Relaxed structures: TaNbAsP

Biaxial strain was applied to TaNbAsP in the (001) plane. Positive strain is tensile. Indices refer to the conventional cell of the ordered crystal (Pmm2). The atoms and the rest of the lattice relaxed, so that the only stress is the imposed one.

TaNbAsP (Pmm2), relaxed in r2SCAN (VASP):
{"group": "Pmm2", "cell": {"a": 3.384, "b": 3.394, "c": 11.597}, "sites": [["As", "1c", 0.5, 0, 0.1633], ["As", "1d", 0.5, 0.5, 0.4209], ["Nb", "1b", 0, 0.5, 0.2498], ["Nb", "1c", 0.5, 0, 0.7503], ["P", "1a", 0, 0, 0.914], ["P", "1b", 0, 0.5, 0.6704], ["Ta", "1a", 0, 0, 0.5092], ["Ta", "1d", 0.5, 0.5, 0.9916]]}

TaNbAsP (Pmm2), -1.5% biaxial strain in the (001) plane, relaxed in r2SCAN (VASP):
{"group": "Pmm2", "cell": {"a": 3.334, "b": 3.344, "c": 11.765}, "sites": [["As", "1c", 0.5, 0, 0.1624], ["As", "1d", 0.5, 0.5, 0.4203], ["Nb", "1b", 0, 0.5, 0.2505], ["Nb", "1c", 0.5, 0, 0.7508], ["P", "1a", 0, 0, 0.9132], ["P", "1b", 0, 0.5, 0.6701], ["Ta", "1a", 0, 0, 0.5101], ["Ta", "1d", 0.5, 0.5, 0.9922]]}

TaNbAsP (Pmm2), -1.5% biaxial strain in the (001) plane, relaxed in PBE (VASP):
{"group": "Pmm2", "cell": {"a": 3.345, "b": 3.358, "c": 11.777}, "sites": [["As", "1c", 0.5, 0, 0.1623], ["As", "1d", 0.5, 0.5, 0.4202], ["Nb", "1b", 0, 0.5, 0.2503], ["Nb", "1c", 0.5, 0, 0.7507], ["P", "1a", 0, 0, 0.9129], ["P", "1b", 0, 0.5, 0.6708], ["Ta", "1a", 0, 0, 0.5107], ["Ta", "1d", 0.5, 0.5, 0.9915]]}

TaNbAsP (Pmm2), -0.75% biaxial strain in the (001) plane, relaxed in r2SCAN (VASP):
{"group": "Pmm2", "cell": {"a": 3.359, "b": 3.369, "c": 11.678}, "sites": [["As", "1c", 0.5, 0, 0.1628], ["As", "1d", 0.5, 0.5, 0.4206], ["Nb", "1b", 0, 0.5, 0.2501], ["Nb", "1c", 0.5, 0, 0.7505], ["P", "1a", 0, 0, 0.9136], ["P", "1b", 0, 0.5, 0.6703], ["Ta", "1a", 0, 0, 0.5097], ["Ta", "1d", 0.5, 0.5, 0.9919]]}

TaNbAsP (Pmm2), -0.75% biaxial strain in the (001) plane, relaxed in PBE (VASP):
{"group": "Pmm2", "cell": {"a": 3.37, "b": 3.384, "c": 11.688}, "sites": [["As", "1c", 0.5, 0, 0.1629], ["As", "1d", 0.5, 0.5, 0.4206], ["Nb", "1b", 0, 0.5, 0.25], ["Nb", "1c", 0.5, 0, 0.7504], ["P", "1a", 0, 0, 0.9133], ["P", "1b", 0, 0.5, 0.6709], ["Ta", "1a", 0, 0, 0.5101], ["Ta", "1d", 0.5, 0.5, 0.9912]]}

TaNbAsP (Pmm2), +0.75% biaxial strain in the (001) plane, relaxed in r2SCAN (VASP):
{"group": "Pmm2", "cell": {"a": 3.41, "b": 3.42, "c": 11.521}, "sites": [["As", "1c", 0.5, 0, 0.1638], ["As", "1d", 0.5, 0.5, 0.4212], ["Nb", "1b", 0, 0.5, 0.2495], ["Nb", "1c", 0.5, 0, 0.7501], ["P", "1a", 0, 0, 0.9143], ["P", "1b", 0, 0.5, 0.6704], ["Ta", "1a", 0, 0, 0.5087], ["Ta", "1d", 0.5, 0.5, 0.9914]]}

TaNbAsP (Pmm2), +0.75% biaxial strain in the (001) plane, relaxed in PBE (VASP):
{"group": "Pmm2", "cell": {"a": 3.421, "b": 3.435, "c": 11.527}, "sites": [["As", "1c", 0.5, 0, 0.1639], ["As", "1d", 0.5, 0.5, 0.4213], ["Nb", "1b", 0, 0.5, 0.2493], ["Nb", "1c", 0.5, 0, 0.75], ["P", "1a", 0, 0, 0.9141], ["P", "1b", 0, 0.5, 0.6711], ["Ta", "1a", 0, 0, 0.509], ["Ta", "1d", 0.5, 0.5, 0.9908]]}

TaNbAsP (Pmm2), +1.5% biaxial strain in the (001) plane, relaxed in r2SCAN (VASP):
{"group": "Pmm2", "cell": {"a": 3.435, "b": 3.445, "c": 11.45}, "sites": [["As", "1c", 0.5, 0, 0.1642], ["As", "1d", 0.5, 0.5, 0.4215], ["Nb", "1b", 0, 0.5, 0.2492], ["Nb", "1c", 0.5, 0, 0.75], ["P", "1a", 0, 0, 0.9146], ["P", "1b", 0, 0.5, 0.6704], ["Ta", "1a", 0, 0, 0.5082], ["Ta", "1d", 0.5, 0.5, 0.9913]]}

TaNbAsP (Pmm2), +1.5% biaxial strain in the (001) plane, relaxed in PBE (VASP):
{"group": "Pmm2", "cell": {"a": 3.447, "b": 3.46, "c": 11.454}, "sites": [["As", "1c", 0.5, 0, 0.1644], ["As", "1d", 0.5, 0.5, 0.4216], ["Nb", "1b", 0, 0.5, 0.249], ["Nb", "1c", 0.5, 0, 0.7498], ["P", "1a", 0, 0, 0.9145], ["P", "1b", 0, 0.5, 0.6711], ["Ta", "1a", 0, 0, 0.5084], ["Ta", "1d", 0.5, 0.5, 0.9907]]}

TaNbAsP (Pmm2), +1.5% biaxial strain in the (001) plane, other dimensions held, relaxed in r2SCAN (VASP):
{"group": "Pmm2", "cell": {"a": 3.435, "b": 3.445, "c": 11.596}, "sites": [["As", "1c", 0.5, 0, 0.1637], ["As", "1d", 0.5, 0.5, 0.4214], ["Nb", "1b", 0, 0.5, 0.2495], ["Nb", "1c", 0.5, 0, 0.7502], ["P", "1a", 0, 0, 0.9143], ["P", "1b", 0, 0.5, 0.6702], ["Ta", "1a", 0, 0, 0.5089], ["Ta", "1d", 0.5, 0.5, 0.9914]]}

TaNbAsP (Pmm2), +1.5% biaxial strain in the (001) plane, other dimensions held, relaxed in PBE (VASP):
{"group": "Pmm2", "cell": {"a": 3.447, "b": 3.46, "c": 11.605}, "sites": [["As", "1c", 0.5, 0, 0.1638], ["As", "1d", 0.5, 0.5, 0.4214], ["Nb", "1b", 0, 0.5, 0.2493], ["Nb", "1c", 0.5, 0, 0.7501], ["P", "1a", 0, 0, 0.9141], ["P", "1b", 0, 0.5, 0.6709], ["Ta", "1a", 0, 0, 0.5092], ["Ta", "1d", 0.5, 0.5, 0.9908]]}
